Relaxed structures: MnCoIrSn

In MnCoIrSn, every Co atom was replaced by Fe, Ni or Rh. Each began in the structure of MnCoIrSn, and the atoms and the lattice relaxed within its symmetry.

MnCoIrSn (Pmmm), spin-polarized, relaxed in LDA (VASP):
{"group": "Pmmm", "cell": {"a": 3.535, "b": 3.89, "c": 4.021}, "sites": [["Co", "1d", 0.5, 0, 0.5], ["Ir", "1f", 0.5, 0.5, 0], ["Mn", "1a", 0, 0, 0], ["Sn", "1g", 0, 0.5, 0.5]]}

MnCoIrSn (Pmmm), spin-polarized, relaxed in MS-B86bl (VASP) (doubtful: it relaxed to a cell whose proportions differ from the given one's by over 8%):
{"group": "Pmmm", "cell": {"a": 3.261, "b": 4.193, "c": 4.264}, "sites": [["Co", "1d", 0.5, 0, 0.5], ["Ir", "1f", 0.5, 0.5, 0], ["Mn", "1a", 0, 0, 0], ["Sn", "1g", 0, 0.5, 0.5]]}

MnFeIrSn (Pmmm), spin-polarized, relaxed in LDA (VASP) (doubtful):
{"group": "Pmmm", "cell": {"a": 3.562, "b": 3.907, "c": 3.96}, "sites": [["Fe", "1d", 0.5, 0, 0.5], ["Ir", "1f", 0.5, 0.5, 0], ["Mn", "1a", 0, 0, 0], ["Sn", "1g", 0, 0.5, 0.5]]}

MnFeIrSn (Pmmm), spin-polarized, relaxed in r2SCAN (our DFT code):
{"group": "Pmmm", "cell": {"a": 3.834, "b": 3.913, "c": 4.026}, "sites": [["Fe", "1f", 0.5, 0.5, 0], ["Ir", "1d", 0.5, 0, 0.5], ["Mn", "1a", 0, 0, 0], ["Sn", "1g", 0, 0.5, 0.5]]}

MnFeIrSn (Pmmm), spin-polarized, relaxed in MS-B86bl (VASP):
{"group": "Pmmm", "cell": {"a": 3.822, "b": 3.897, "c": 3.984}, "sites": [["Fe", "1f", 0.5, 0.5, 0], ["Ir", "1d", 0.5, 0, 0.5], ["Mn", "1a", 0, 0, 0], ["Sn", "1g", 0, 0.5, 0.5]]}

MnNiIrSn (Pmmm), spin-polarized, relaxed in LDA (VASP):
{"group": "Pmmm", "cell": {"a": 3.674, "b": 3.827, "c": 3.967}, "sites": [["Ir", "1f", 0.5, 0.5, 0], ["Mn", "1a", 0, 0, 0], ["Ni", "1d", 0.5, 0, 0.5], ["Sn", "1g", 0, 0.5, 0.5]]}

MnNiIrSn (Pmmm), spin-polarized, relaxed in r2SCAN (our DFT code):
{"group": "Pmmm", "cell": {"a": 3.615, "b": 4.008, "c": 4.07}, "sites": [["Ir", "1f", 0.5, 0.5, 0], ["Mn", "1a", 0, 0, 0], ["Ni", "1d", 0.5, 0, 0.5], ["Sn", "1g", 0, 0.5, 0.5]]}

MnNiIrSn (Pmmm), spin-polarized, relaxed in MS-B86bl (VASP):
{"group": "Pmmm", "cell": {"a": 3.635, "b": 3.966, "c": 4.043}, "sites": [["Ir", "1f", 0.5, 0.5, 0], ["Mn", "1a", 0, 0, 0], ["Ni", "1d", 0.5, 0, 0.5], ["Sn", "1g", 0, 0.5, 0.5]]}

MnIrRhSn (Pmmm), spin-polarized, not the ground state, relaxed in LDA (VASP):
{"group": "Pmmm", "cell": {"a": 3.535, "b": 4.042, "c": 4.128}, "sites": [["Ir", "1f", 0.5, 0.5, 0], ["Mn", "1a", 0, 0, 0], ["Rh", "1d", 0.5, 0, 0.5], ["Sn", "1g", 0, 0.5, 0.5]]}

MnIrRhSn (Pmmm), spin-polarized, not the ground state, relaxed in r2SCAN (our DFT code):
{"group": "Pmmm", "cell": {"a": 3.436, "b": 4.224, "c": 4.268}, "sites": [["Ir", "1f", 0.5, 0.5, 0], ["Mn", "1a", 0, 0, 0], ["Rh", "1d", 0.5, 0, 0.5], ["Sn", "1g", 0, 0.5, 0.5]]}

MnIrRhSn (Pmmm), spin-polarized, not the ground state, relaxed in MS-B86bl (VASP):
{"group": "Pmmm", "cell": {"a": 3.504, "b": 4.152, "c": 4.216}, "sites": [["Ir", "1f", 0.5, 0.5, 0], ["Mn", "1a", 0, 0, 0], ["Rh", "1d", 0.5, 0, 0.5], ["Sn", "1g", 0, 0.5, 0.5]]}

MnIrRhSn (Pmmm), held on the lattice of MnCoIrSn, spin-polarized, relaxed in PBEsol (our DFT code):
{"group": "Pmmm", "cell": {"a": 3.509, "b": 3.976, "c": 4.071}, "sites": [["Ir", "1f", 0.5, 0.5, 0], ["Mn", "1a", 0, 0, 0], ["Rh", "1d", 0.5, 0, 0.5], ["Sn", "1g", 0, 0.5, 0.5]]}

MnIrRhSn (Pmmm), held on the lattice of MnCoIrSn, spin-polarized, relaxed in LDA (VASP):
{"group": "Pmmm", "cell": {"a": 3.535, "b": 3.89, "c": 4.021}, "sites": [["Ir", "1f", 0.5, 0.5, 0], ["Mn", "1a", 0, 0, 0], ["Rh", "1d", 0.5, 0, 0.5], ["Sn", "1g", 0, 0.5, 0.5]]}

MnIrRhSn (Pmmm), held on the lattice of MnCoIrSn, spin-polarized, relaxed in r2SCAN (our DFT code) (doubtful: it relaxed to a cell whose proportions differ from the given one's by over 8%):
{"group": "Pmmm", "cell": {"a": 3.249, "b": 4.232, "c": 4.28}, "sites": [["Ir", "1f", 0.5, 0.5, 0], ["Mn", "1a", 0, 0, 0], ["Rh", "1d", 0.5, 0, 0.5], ["Sn", "1g", 0, 0.5, 0.5]]}

MnIrRhSn (Pmmm), held on the lattice of MnCoIrSn, spin-polarized, relaxed in MS-B86bl (VASP) (doubtful: it relaxed to a cell whose proportions differ from the given one's by over 8%):
{"group": "Pmmm", "cell": {"a": 3.261, "b": 4.193, "c": 4.264}, "sites": [["Ir", "1f", 0.5, 0.5, 0], ["Mn", "1a", 0, 0, 0], ["Rh", "1d", 0.5, 0, 0.5], ["Sn", "1g", 0, 0.5, 0.5]]}
